Relaxed structures: TiNb2Mo4

In TiNb2Mo4, one Nb atom in 8 (14-fold site) was replaced by Sn or Hf. All runs used one cell of 28 atoms, in which the atoms and the lattice relaxed.

Sn substituting for Nb (14-fold site) in TiNb2Mo4 (Cm), 1 in 8, relaxed in PBEsol:
28
Lattice="3.1644 -4.5446 0 3.1644 4.5446 0 0 2.2722 15.6594" pbc="T T T"
Mo 4.747 2.272 0.031
Nb 3.168 -2.273 2.255
Nb 1.582 0.006 2.252
Nb 4.747 -0.006 2.261
Nb 3.161 2.272 2.255
Mo 3.165 0.001 4.52
Mo 1.582 2.268 4.53
Mo 4.747 2.276 4.522
Mo 3.164 4.545 4.52
Mo 3.164 -2.272 6.68
Mo 1.582 -0.001 6.687
Mo 4.747 0.002 6.672
Mo 3.165 2.273 6.68
Mo 3.147 0.001 8.841
Mo 4.747 2.233 8.846
Mo 1.582 2.313 8.846
Mo 3.182 4.545 8.841
Nb 3.163 -2.273 11.083
Nb 1.582 0 11.109
Nb 3.166 2.271 11.083
Sn 4.747 -0.002 11.29
Ti 4.747 2.249 13.47
Ti 1.582 2.294 13.468
Ti 3.041 0 13.594
Ti 3.288 4.544 13.594
Mo 3.163 -2.272 15.654
Mo 4.747 0.001 15.654
Mo 3.166 2.272 15.654

Hf substituting for Nb (14-fold site) in TiNb2Mo4 (Cm), 1 in 8, relaxed in PBEsol:
28
Lattice="3.1695 -4.5231 -0.003 3.1695 4.5231 0.003 0 2.2719 15.7073" pbc="T T T"
Mo 3.169 -4.521 0.004
Mo 3.17 0.002 0.007
Mo 1.585 2.264 0.012
Mo 4.754 2.263 0.026
Nb 3.174 -2.259 2.262
Nb 1.585 0.006 2.27
Nb 4.754 -0.001 2.274
Nb 3.165 2.264 2.265
Mo 3.17 0.003 4.538
Mo 4.754 2.268 4.544
Mo 3.169 4.526 4.541
Mo 1.585 2.261 4.551
Mo 3.169 -2.258 6.7
Mo 1.585 0.002 6.715
Mo 4.754 0.005 6.7
Mo 3.17 2.265 6.703
Mo 3.158 0.004 8.849
Mo 1.585 2.278 8.879
Mo 4.754 2.254 8.88
Mo 3.181 4.528 8.852
Nb 3.17 -2.256 11.135
Nb 3.169 2.267 11.138
Nb 1.585 0.005 11.157
Hf 4.754 0.006 11.189
Ti 4.754 2.242 13.525
Ti 1.585 2.302 13.528
Ti 3.059 0.01 13.62
Ti 3.28 4.533 13.623
